Computed properties of Mo5Cr3N8 (P3m1)

The starting structure is that of MoN (P6_3/mmc), with 3/8 of the Mo replaced by Cr in one ordered arrangement.

How was it computed?
The geometry is from r2SCAN (our DFT code, 500 eV cutoff) under symmetry constraints. Values from PBEsol (our DFT code) follow a separate relaxation.

Computing times, on virtual CPUs of a shared AMD EPYC server
Method | k-points | One run
r2SCAN (our DFT code) | 13×13×2 | 2.3 min on 1 CPU
r2SCAN (VASP) | 13×13×2 | not given
PBEsol (our DFT code) | 13×13×2 | 67 s on 1 CPU
MS-B86bl (VASP) | 13×13×2 | not given
r2SCAN+rVV10 (our DFT code) | 13×13×2 | 76 s on 1 CPU
HSE06 (our DFT code) | 12×12×2 | 69 s on 8 CPUs
HISS (our DFT code) | 12×12×2 | 2.5 min on 8 CPUs
One run is the wall time to compute the 16-atom cell from scratch, at fixed geometry with those k-points, plus any analysis of its bands, orbitals and charges, which differs between methods.

The properties listed below are for a state with no moment on Cr. The density of states is a broadened average over interpolated bands, and can be 20% or more from the value at the Fermi level itself.

Where are the atoms?
data_Mo5Cr3N8
_symmetry_space_group_name_H-M 'P3m1'
_symmetry_Int_Tables_number 156
_cell_length_a 2.804
_cell_length_b 2.804
_cell_length_c 21.832
_cell_angle_alpha 90
_cell_angle_beta 90
_cell_angle_gamma 120
loop_
_atom_site_label
_atom_site_fract_x
_atom_site_fract_y
_atom_site_fract_z
N1 0.3333 0.6667 0.1865
N2 0.6667 0.3333 0.3226
N3 0.6667 0.3333 0.4372
N4 0.3333 0.6667 0.0605
N5 0.3333 0.6667 0.6795
N6 0.6667 0.3333 0.817
N7 0.6667 0.3333 0.9433
N8 0.3333 0.6667 0.5535
Cr1 0 0 0.3798
Cr2 0 0 0.0019
Cr3 0 0 0.4939
Mo1 0 0 0.1238
Mo2 0 0 0.256
Mo3 0 0 0.6164
Mo4 0 0 0.88
Mo5 0 0 0.7482

What is known of its stability?
At 0 K, PBEsol finds no imaginary vibration at the zone centre, though the machine-learned potential PET-OMat-S finds it unstable, with imaginary vibration in a supercell of 64 atoms (down to 92i cm⁻¹).

What does the calculation predict?
Property | Method and value
Formation energy (eV/atom) | r2SCAN gives −0.480, PBEsol gives −0.613
Bulk modulus (GPa) | PBEsol gives 377
Density of states within 0.4 eV of E_F (states/eV per atom) | r2SCAN gives 0.53, PBEsol gives 0.55
Shear modulus (GPa) | PBEsol gives 234

The hybrid HISS in our DFT code disagrees on the density of states within 0.4 eV of E_F, giving 0.22 states/eV per atom. The hybrid HSE06 in our DFT code disagrees on the formation energy, giving −0.222 eV/atom.